Relaxed structures: Zr5C2N3

Biaxial strain was applied to Zr5C2N3 in the (0001) plane. Positive strain is tensile. Indices refer to the conventional cell of the ordered crystal (R-3m). On the cubic axes of the simpler crystal in which C and N aren't told apart, (0001) is of the type {111}. The atoms and the rest of the lattice relaxed, so that the only stress is the imposed one.

Zr5C2N3 (R-3m), relaxed in r2SCAN (VASP):
{"group": "R-3m", "cell": {"a": 3.282, "c": 40.17}, "sites": [["C", "6c", 0, 0, 0.4002], ["N", "3a", 0, 0, 0], ["N", "6c", 0, 0, 0.1986], ["Zr", "3b", 0, 0, 0.5], ["Zr", "6c", 0, 0, 0.0999], ["Zr", "6c", 0, 0, 0.2992]]}

Zr5C2N3 (R-3m), -3% biaxial strain in the (0001) plane, relaxed in r2SCAN (VASP):
{"group": "R-3m", "cell": {"a": 3.184, "c": 40.94}, "sites": [["C", "6c", 0, 0, 0.4001], ["N", "3a", 0, 0, 0], ["N", "6c", 0, 0, 0.1988], ["Zr", "3b", 0, 0, 0.5], ["Zr", "6c", 0, 0, 0.0999], ["Zr", "6c", 0, 0, 0.2993]]}

Zr5C2N3 (R-3m), -3% biaxial strain in the (0001) plane, relaxed in PBEsol (Quantum ESPRESSO):
{"group": "R-3m", "cell": {"a": 3.159, "c": 40.668}, "sites": [["C", "6c", 0, 0, 0.4001], ["N", "3a", 0, 0, 0], ["N", "6c", 0, 0, 0.199], ["Zr", "3b", 0, 0, 0.5], ["Zr", "6c", 0, 0, 0.1], ["Zr", "6c", 0, 0, 0.2994]]}

Zr5C2N3 (R-3m), -1.5% biaxial strain in the (0001) plane, relaxed in r2SCAN (VASP):
{"group": "R-3m", "cell": {"a": 3.233, "c": 40.541}, "sites": [["C", "6c", 0, 0, 0.4001], ["N", "3a", 0, 0, 0], ["N", "6c", 0, 0, 0.1987], ["Zr", "3b", 0, 0, 0.5], ["Zr", "6c", 0, 0, 0.0999], ["Zr", "6c", 0, 0, 0.2992]]}

Zr5C2N3 (R-3m), -1.5% biaxial strain in the (0001) plane, relaxed in PBEsol (Quantum ESPRESSO):
{"group": "R-3m", "cell": {"a": 3.208, "c": 40.24}, "sites": [["C", "6c", 0, 0, 0.4001], ["N", "3a", 0, 0, 0], ["N", "6c", 0, 0, 0.1989], ["Zr", "3b", 0, 0, 0.5], ["Zr", "6c", 0, 0, 0.1001], ["Zr", "6c", 0, 0, 0.2994]]}

Zr5C2N3 (R-3m), +1.5% biaxial strain in the (0001) plane, relaxed in r2SCAN (VASP):
{"group": "R-3m", "cell": {"a": 3.331, "c": 39.819}, "sites": [["C", "6c", 0, 0, 0.4002], ["N", "3a", 0, 0, 0], ["N", "6c", 0, 0, 0.1985], ["Zr", "3b", 0, 0, 0.5], ["Zr", "6c", 0, 0, 0.1], ["Zr", "6c", 0, 0, 0.2992]]}

Zr5C2N3 (R-3m), +1.5% biaxial strain in the (0001) plane, relaxed in PBEsol (Quantum ESPRESSO):
{"group": "R-3m", "cell": {"a": 3.305, "c": 39.462}, "sites": [["C", "6c", 0, 0, 0.4002], ["N", "3a", 0, 0, 0], ["N", "6c", 0, 0, 0.1987], ["Zr", "3b", 0, 0, 0.5], ["Zr", "6c", 0, 0, 0.1001], ["Zr", "6c", 0, 0, 0.2994]]}

Zr5C2N3 (R-3m), +3% biaxial strain in the (0001) plane, relaxed in r2SCAN (VASP):
{"group": "R-3m", "cell": {"a": 3.381, "c": 39.478}, "sites": [["C", "6c", 0, 0, 0.4002], ["N", "3a", 0, 0, 0], ["N", "6c", 0, 0, 0.1984], ["Zr", "3b", 0, 0, 0.5], ["Zr", "6c", 0, 0, 0.1], ["Zr", "6c", 0, 0, 0.2992]]}

Zr5C2N3 (R-3m), +3% biaxial strain in the (0001) plane, relaxed in PBEsol (Quantum ESPRESSO):
{"group": "R-3m", "cell": {"a": 3.354, "c": 39.093}, "sites": [["C", "6c", 0, 0, 0.4002], ["N", "3a", 0, 0, 0], ["N", "6c", 0, 0, 0.1986], ["Zr", "3b", 0, 0, 0.5], ["Zr", "6c", 0, 0, 0.1002], ["Zr", "6c", 0, 0, 0.2994]]}

Zr5C2N3 (R-3m), +3% biaxial strain in the (0001) plane, other dimensions held, relaxed in r2SCAN (VASP):
{"group": "R-3m", "cell": {"a": 3.381, "c": 40.17}, "sites": [["C", "6c", 0, 0, 0.4002], ["N", "3a", 0, 0, 0], ["N", "6c", 0, 0, 0.1983], ["Zr", "3b", 0, 0, 0.5], ["Zr", "6c", 0, 0, 0.0998], ["Zr", "6c", 0, 0, 0.2991]]}

Zr5C2N3 (R-3m), +3% biaxial strain in the (0001) plane, other dimensions held, relaxed in PBEsol (Quantum ESPRESSO):
{"group": "R-3m", "cell": {"a": 3.354, "c": 39.839}, "sites": [["C", "6c", 0, 0, 0.4002], ["N", "3a", 0, 0, 0], ["N", "6c", 0, 0, 0.1986], ["Zr", "3b", 0, 0, 0.5], ["Zr", "6c", 0, 0, 0.1001], ["Zr", "6c", 0, 0, 0.2993]]}
